B7N4As3 (I-4m2)

B7N4As3 was built from B7N4P3 (I-4m2; itself made from BN by substitution) by replacing P by As.

We optimised the atoms and lattice with plane-wave r2SCAN in our DFT code, keeping the symmetry. We then ran G0W0@r2SCAN (VASP) on the result.

Computing times, on virtual CPUs of a shared AMD EPYC server
Method | k-points | One run
r2SCAN (our DFT code) | 10×10×10 | 1.9 min on 1 CPU
r2SCAN (VASP) | 10×10×10 | not given
r2SCAN+rVV10 (VASP) | 10×10×10 | not given
SCAN+rVV10 (VASP) | 10×10×10 | not given
HSE06 (our DFT code) | 6×6×6 | 62 s on 4 CPUs
HSEsol (our DFT code) | 6×6×6 | 71 s on 4 CPUs
G0W0@r2SCAN (VASP) | 4×4×4 | not given
evGW0@r2SCAN (VASP) | 3×3×3 | not given
One run is the wall time to compute the 14-atom cell from scratch, at fixed geometry with those k-points, plus any analysis of its bands, orbitals and charges, which differs between methods.

The G0W0@r2SCAN gap is rough, as its basis and k-mesh aren't fully converged. For the thermal conductivity, force constants were fitted to randomly displaced supercells, with k-meshes of their own, for the phonons' Boltzmann equation with three-phonon, four-phonon and isotope scattering. The crystal is perfect, ordered and at its 0 K volume, and conduction and scattering by electrons are left out. With r2SCAN or PBEsol, half of about 90 measured crystals came within a fifth and nine in ten within a factor of 2, not counting the softest and most anharmonic, for which no value is given. A random alloy can conduct several times less than an ordered one, and tens of times less if its masses differ widely. A learned potential lacks long-range dipole forces, and is typically 10 to 25% from DFT.

The crystal is tetragonal (I-4m2). Its primitive cell in POSCAR format:
B7N4As3
1.0
0 -2.9327 0
-2.9327 0 0
1.4663 -1.4663 -14.4209
B N As
7 4 3
Direct
0.6166 0.3834 0.7667
0.0582 0.9418 0.8835
0.5 0.5 0
0.9418 0.0582 0.1165
0.3834 0.6166 0.2333
0.7941 0.2059 0.4118
0.2059 0.7941 0.5882
0.0871 0.4129 0.8258
0.5292 0.9708 0.9416
0.9708 0.5292 0.0584
0.4129 0.0871 0.1742
0.838 0.662 0.324
0.25 0.25 0.5
0.662 0.838 0.676

Method | Band gap (eV) | Formation energy (eV/atom) | Volume per atom (Å³) | Mean lattice thermal conductivity at 300 K (W/(m K))
r2SCAN | 0.32 | −0.151 | 8.86 | 46.7
G0W0@r2SCAN | 0.97 | n/a | n/a | n/a

In r2SCAN the gap is direct; the valence edge is mainly B p and As p; the conduction edge is mainly B p. The self-consistent evGW0@r2SCAN in the program VASP gives a band gap of 0.87 eV. AM05 in the program VASP disagrees on the band gap, giving 0.00 eV. PBEsol in our DFT code disagrees on the band gap, giving 0.00 eV.

At 0 K, r2SCAN finds no imaginary vibration at the zone centre.